Computed properties of MgHfNi (P-62m)

This crystal was built from MgZrPd (P-62m) by replacing Pd by Ni, then replacing Zr by Hf.

Structure relaxed by r2SCAN in our DFT code. Relaxed separately: the hybrid HSE06 (our DFT code), PBEsol (our DFT code) and the machine-learned potential SevenNet-0.

Computing times, on virtual CPUs of a shared AMD EPYC server
Method | k-points | One run
r2SCAN (our DFT code) | 6×6×10 | 79 s on 1 CPU
r2SCAN (GPAW) | 6×6×10 | not given
PBEsol (our DFT code) | 6×6×10 | 55 s on 1 CPU
MVS (VASP) | 6×6×10 | not given
r2SCAN+rVV10 (our DFT code) | 6×6×10 | 62 s on 1 CPU
HSE06 (our DFT code) | 6×6×10 | 63 s on 12 CPUs
SevenNet-0 | n/a | under 1 s on 1 CPU
PBEsol+DMFT (w2dynamics) | 12×6×6 | not given
One run is the wall time to compute the 9-atom cell from scratch, at fixed geometry with those k-points, plus any analysis of its bands, orbitals and charges, which differs between methods. DMFT's k-points and times are for primitive cells, which can have fewer atoms, and one run covers its bands and all the iterations of its loop.

The properties listed below are for a state with no moment on Ni. HSE06 tends to make a metal's bands too wide and its moments too large, so a GGA is often nearer to measurement. The density of states is a broadened average over interpolated bands, and can be 20% or more from the value at the Fermi level itself.

Method | Formation energy (eV/atom) | Volume per atom (Å³) | Bulk modulus (GPa) | Density of states within 0.4 eV of E_F (states/eV per atom)
r2SCAN | −0.158 | 16.79 | n/a | 0.75
HSE06 | −0.146 | 16.91 | n/a | 0.63
PBEsol | −0.165 | 16.52 | n/a | 0.81
SevenNet-0 | −0.219 | 16.96 | 110 | n/a

It has no band gap in r2SCAN. It has none in HSE06 either. Dynamical mean-field theory (PBEsol+DMFT in w2dynamics; U = 8.5 eV and J = 0.93 eV on Ni d) describes the paramagnet at 600 K. Such results depend on U and J. The paramagnet is a Fermi liquid. It has a mass enhancement of 1.1 and no large unscreened d moment.

At 0 K, SevenNet-0 finds no imaginary vibration in a supercell of 18 atoms.

The crystal is hexagonal (P-62m). Its primitive cell in POSCAR format:
MgHfNi
1.0
7.0683 0 0
-3.5342 6.1213 0
0 0 3.4927
Mg Hf Ni
3 3 3
Direct
0 0.7504 0
0.7504 0 0
0.2496 0.2496 0
0 0.4138 0.5
0.4138 0 0.5
0.5862 0.5862 0.5
0 0 0.5
0.6667 0.3333 0
0.3333 0.6667 0